Relaxed structures: CsCo2As2

In CsCo2As2, one Co atom in 10 was replaced by Ni or Cu. All runs used one cell of 25 atoms, in which the atoms and the lattice relaxed.

CsCo2As2 (I4/mmm), relaxed in r2SCAN (VASP):
{"group": "I4/mmm", "cell": {"a": 3.78, "c": 15.066}, "sites": [["As", "4e", 0, 0, 0.3358], ["Co", "4d", 0, 0.5, 0.25], ["Cs", "2a", 0, 0, 0]]}

CsCo2As2 (I4/mmm), relaxed in PBEsol (VASP):
{"group": "I4/mmm", "cell": {"a": 3.744, "c": 14.784}, "sites": [["As", "4e", 0, 0, 0.3385], ["Co", "4d", 0, 0.5, 0.25], ["Cs", "2a", 0, 0, 0]]}

Ni substituting for Co in CsCo2As2 (I4/mmm), 1 in 10, relaxed in r2SCAN (VASP):
{"group": "I-4", "cell": {"a": 8.494, "c": 14.998}, "sites": [["As", "4e", 0, 0, 0.3358], ["As", "8g", 0.0998, 0.3001, 0.1642], ["As", "8g", 0.1024, 0.2962, 0.8355], ["Co", "2c", 0, 0.5, 0.25], ["Co", "8g", 0.0995, 0.7993, 0.2503], ["Co", "8g", 0.0996, 0.8007, 0.7502], ["Cs", "2a", 0, 0, 0], ["Cs", "8g", 0.0997, 0.3005, 0.501], ["Ni", "2d", 0, 0.5, 0.75]]}

Ni substituting for Co in CsCo2As2 (I4/mmm), 1 in 10, relaxed in PBEsol (VASP):
{"group": "I-4", "cell": {"a": 8.4, "c": 14.735}, "sites": [["As", "4e", 0, 0, 0.3387], ["As", "8g", 0.1002, 0.3002, 0.1613], ["As", "8g", 0.1022, 0.296, 0.8386], ["Co", "2c", 0, 0.5, 0.25], ["Co", "8g", 0.0992, 0.7995, 0.2502], ["Co", "8g", 0.0997, 0.8, 0.7501], ["Cs", "2a", 0, 0, 0], ["Cs", "8g", 0.0996, 0.3006, 0.5008], ["Ni", "2d", 0, 0.5, 0.75]]}

Cu substituting for Co in CsCo2As2 (I4/mmm), 1 in 10, relaxed in r2SCAN (VASP):
{"group": "I-4", "cell": {"a": 8.576, "c": 14.892}, "sites": [["As", "4e", 0, 0, 0.3353], ["As", "8g", 0.0985, 0.2994, 0.1646], ["As", "8g", 0.1059, 0.292, 0.8352], ["Co", "2c", 0, 0.5, 0.25], ["Co", "8g", 0.0991, 0.8032, 0.7506], ["Co", "8g", 0.0999, 0.7976, 0.2511], ["Cs", "2a", 0, 0, 0], ["Cs", "8g", 0.099, 0.3012, 0.5019], ["Cu", "2d", 0, 0.5, 0.75]]}

Cu substituting for Co in CsCo2As2 (I4/mmm), 1 in 10, relaxed in PBEsol (VASP):
{"group": "I-4", "cell": {"a": 8.479, "c": 14.629}, "sites": [["As", "4e", 0, 0, 0.3381], ["As", "8g", 0.0988, 0.2994, 0.1617], ["As", "8g", 0.1059, 0.2918, 0.8385], ["Co", "2c", 0, 0.5, 0.25], ["Co", "8g", 0.0989, 0.8023, 0.7506], ["Co", "8g", 0.0996, 0.7978, 0.251], ["Cs", "2a", 0, 0, 0], ["Cs", "8g", 0.0989, 0.3012, 0.5019], ["Cu", "2d", 0, 0.5, 0.75]]}
